Orthorhombic AuAg2In2 from first principles

AuAg2In2 was built from AuAg2Sn2 (Aea2; itself made from AuSn4 by substitution) by replacing Sn by In.

How was it computed?
VASP relaxed the cell in PBEsol, with PBE PAW potentials (Ag, In_d, Au), a 450 eV cutoff, Gaussian smearing of 0.1 eV. A copy was also relaxed with the machine-learned potential PET-OMAD-S.

Computing times, on virtual CPUs of a shared server
Method | k-points | One run
PBEsol (VASP) | 5×6×6 | 4.1 min on 1 CPU
r2SCAN (VASP) | 5×6×6 | 3.9 min on 4 CPUs
PET-OMAD-S | n/a | under 1 s on 1 CPU
One run is the wall time to compute the 10-atom cell from scratch, at fixed geometry with those k-points, plus any analysis of its bands, orbitals and charges, which differs between methods.

A machine-learned potential finds that this structure, once disturbed, distorts and gains at least 76 meV per atom. The density of states is a broadened average over interpolated bands, and can be 20% or more from the value at the Fermi level itself.

Where are the atoms?
{"space_group": "Aea2 (No. 41)", "abc_angstrom": [7.453, 5.812, 9.502], "angles": [90, 90, 90], "sites": [["Ag", "8b", 0.1706, 0.1097, 0.3645], ["In", "8b", 0.1726, 0.3677, 0.1241], ["Au", "4a", 0, 0, 0.9825]]}

What does the calculation predict?
Property | Method and value
Formation energy (eV/atom) | PBEsol gives 0.030, PET-OMAD-S gives 0.033
Volume per atom (Å³) | PBEsol gives 20.58, PET-OMAD-S gives 20.57
Density of states at E_F (states/eV per atom) | PBEsol gives 0.42

It has no band gap in PBEsol.

What is known of its stability?
At 0 K, PET-OMAD-S finds it unstable, with imaginary vibration at the zone centre (down to 32i cm⁻¹). In PBEsol it is unstable against its elements.